Relaxed structures: TaMo3S5Se3

A uniaxial stress strained TaMo3S5Se3 along [001]. Positive strain is tensile. Indices refer to the conventional cell of the ordered crystal (Pm). The atoms and the rest of the lattice relaxed, so that the only stress is the imposed one.

TaMo3S5Se3 (Pm), -1.5% uniaxial strain along [001], relaxed in PBE+D3(BJ) (GPAW):
{"group": "Pm", "cell": {"a": 5.61, "b": 3.239, "c": 12.061, "beta": 90.47}, "sites": [["Mo", "1a", 0.8337, 0, 0.2462], ["Mo", "1b", 0.3392, 0.5, 0.2459], ["Mo", "1b", 0.6566, 0.5, 0.7514], ["S", "1a", 0.1675, 0, 0.1209], ["S", "1b", 0.3309, 0.5, 0.6204], ["S", "1b", 0.335, 0.5, 0.8825], ["S", "1b", 0.6677, 0.5, 0.1187], ["S", "1b", 0.6715, 0.5, 0.3732], ["Se", "1a", 0.1731, 0, 0.3867], ["Se", "1a", 0.8237, 0, 0.6117], ["Se", "1a", 0.8291, 0, 0.8909], ["Ta", "1a", 0.172, 0, 0.7515]]}

TaMo3S5Se3 (Pm), -0.75% uniaxial strain along [001], relaxed in PBE+D3(BJ) (GPAW):
{"group": "Pm", "cell": {"a": 5.608, "b": 3.238, "c": 12.152, "beta": 90.5}, "sites": [["Mo", "1a", 0.8338, 0, 0.2462], ["Mo", "1b", 0.3393, 0.5, 0.246], ["Mo", "1b", 0.6566, 0.5, 0.7514], ["S", "1a", 0.1675, 0, 0.1217], ["S", "1b", 0.3307, 0.5, 0.6213], ["S", "1b", 0.335, 0.5, 0.8816], ["S", "1b", 0.6677, 0.5, 0.1194], ["S", "1b", 0.6718, 0.5, 0.3723], ["Se", "1a", 0.1732, 0, 0.3859], ["Se", "1a", 0.8235, 0, 0.6125], ["Se", "1a", 0.8291, 0, 0.8901], ["Ta", "1a", 0.1718, 0, 0.7515]]}

TaMo3S5Se3 (Pm), +0.75% uniaxial strain along [001], relaxed in PBE+D3(BJ) (GPAW):
{"group": "Pm", "cell": {"a": 5.603, "b": 3.235, "c": 12.336, "beta": 90.55}, "sites": [["Mo", "1a", 0.8339, 0, 0.2462], ["Mo", "1b", 0.3393, 0.5, 0.2461], ["Mo", "1b", 0.6569, 0.5, 0.7515], ["S", "1a", 0.1673, 0, 0.1233], ["S", "1b", 0.3303, 0.5, 0.6231], ["S", "1b", 0.3352, 0.5, 0.8799], ["S", "1b", 0.6674, 0.5, 0.121], ["S", "1b", 0.6722, 0.5, 0.3706], ["Se", "1a", 0.1734, 0, 0.3842], ["Se", "1a", 0.8232, 0, 0.6141], ["Se", "1a", 0.8294, 0, 0.8886], ["Ta", "1a", 0.1715, 0, 0.7515]]}

TaMo3S5Se3 (Pm), +1.5% uniaxial strain along [001], relaxed in PBE+D3(BJ) (GPAW):
{"group": "Pm", "cell": {"a": 5.602, "b": 3.235, "c": 12.428, "beta": 90.57}, "sites": [["Mo", "1a", 0.8343, 0, 0.2462], ["Mo", "1b", 0.3397, 0.5, 0.2461], ["Mo", "1b", 0.6567, 0.5, 0.7515], ["S", "1a", 0.1676, 0, 0.1241], ["S", "1b", 0.3298, 0.5, 0.624], ["S", "1b", 0.3349, 0.5, 0.879], ["S", "1b", 0.6676, 0.5, 0.1218], ["S", "1b", 0.6728, 0.5, 0.3698], ["Se", "1a", 0.1738, 0, 0.3834], ["Se", "1a", 0.8227, 0, 0.6149], ["Se", "1a", 0.8291, 0, 0.8879], ["Ta", "1a", 0.171, 0, 0.7515]]}

TaMo3S5Se3 (Pm), +1.5% uniaxial strain along [001], other dimensions held, relaxed in PBE+D3(BJ) (GPAW):
{"group": "Pm", "cell": {"a": 5.606, "b": 3.237, "c": 12.428, "beta": 90.53}, "sites": [["Mo", "1a", 0.8342, 0, 0.2462], ["Mo", "1b", 0.3396, 0.5, 0.2461], ["Mo", "1b", 0.6567, 0.5, 0.7515], ["S", "1a", 0.1677, 0, 0.1242], ["S", "1b", 0.3301, 0.5, 0.624], ["S", "1b", 0.3348, 0.5, 0.8789], ["S", "1b", 0.6677, 0.5, 0.1218], ["S", "1b", 0.6725, 0.5, 0.3698], ["Se", "1a", 0.1735, 0, 0.3833], ["Se", "1a", 0.8231, 0, 0.615], ["Se", "1a", 0.829, 0, 0.8878], ["Ta", "1a", 0.1712, 0, 0.7515]]}
